Monoclinic Pb2Hf2ZrO8 from first principles

This crystal was modelled from Ba2Hf3O8 (C2/m) by replacing 33.3% of the Hf by Zr in an ordered pattern, then replacing Ba by Pb.

The geometry is from r2SCAN (VASP, 520 eV cutoff) under symmetry constraints. Single-point runs followed with G0W0@r2SCAN (VASP). Values from PBEsol (VASP) follow a separate relaxation.

Computing times, on virtual CPUs of a shared AMD EPYC server
Method | k-points | One run
r2SCAN (VASP) | 5×5×5 | not given
r2SCAN (GPAW) | 5×5×5 | 14 min on 8 CPUs
PBEsol (VASP) | 5×5×5 | not given
TASK (VASP) | 5×5×5 | not given
PBE0 (VASP) | 3×3×3 | not given
HSE06 (VASP) | 3×3×3 | not given
G0W0@r2SCAN (VASP) | 2×2×2 | not given
evGW0@PBEsol (VASP) | 2×2×2 | not given
One run is the wall time to compute the 13-atom cell from scratch, at fixed geometry with those k-points, plus any analysis of its bands, orbitals and charges, which differs between methods.

The G0W0@r2SCAN gap is rough, as its basis and k-mesh aren't fully converged. Spin-orbit coupling is left out of the properties listed below, though the crystal holds Pb.

The crystal is monoclinic (C2/m). Its primitive cell in fractional coordinates:
a, b, c = 6.968, 6.968, 5.53 Å; α, β, γ = 107.88°, 107.88°, 54.74°
O 0.0874 0.0874 0.4015
O 0.9126 0.9126 0.5985
O 0.4022 0.4022 0.5522
O 0.5978 0.5978 0.4478
O 0.8641 0.3256 0.8902
O 0.1359 0.6744 0.1098
O 0.6744 0.1359 0.1098
O 0.3256 0.8641 0.8902
Pb 0.2983 0.2983 0.8469
Pb 0.7017 0.7017 0.1531
Zr 0 0 0
Hf 0.7414 0.2586 0.5
Hf 0.2586 0.7414 0.5

Property | Method and value
Band gap (eV) | r2SCAN gives 3.75, G0W0@r2SCAN gives 4.56, PBEsol gives 3.31
Formation energy (eV/atom) | r2SCAN gives −3.003, PBEsol gives −2.803
Volume per atom (Å³) | r2SCAN gives 15.83, PBEsol gives 15.48
Harmonic-mean hole mass (m_e) | r2SCAN gives 0.77, PBEsol gives 0.75

In r2SCAN the gap is indirect; the valence edge is mainly O p and Pb s. The self-consistent evGW0@PBEsol in the program VASP gives a band gap of 4.66 eV. TASK in the program GPAW has no result, as it didn't converge within the allowed steps.

At 0 K, the machine-learned potential MACE-MPA-0 finds no imaginary vibration in a supercell of 26 atoms.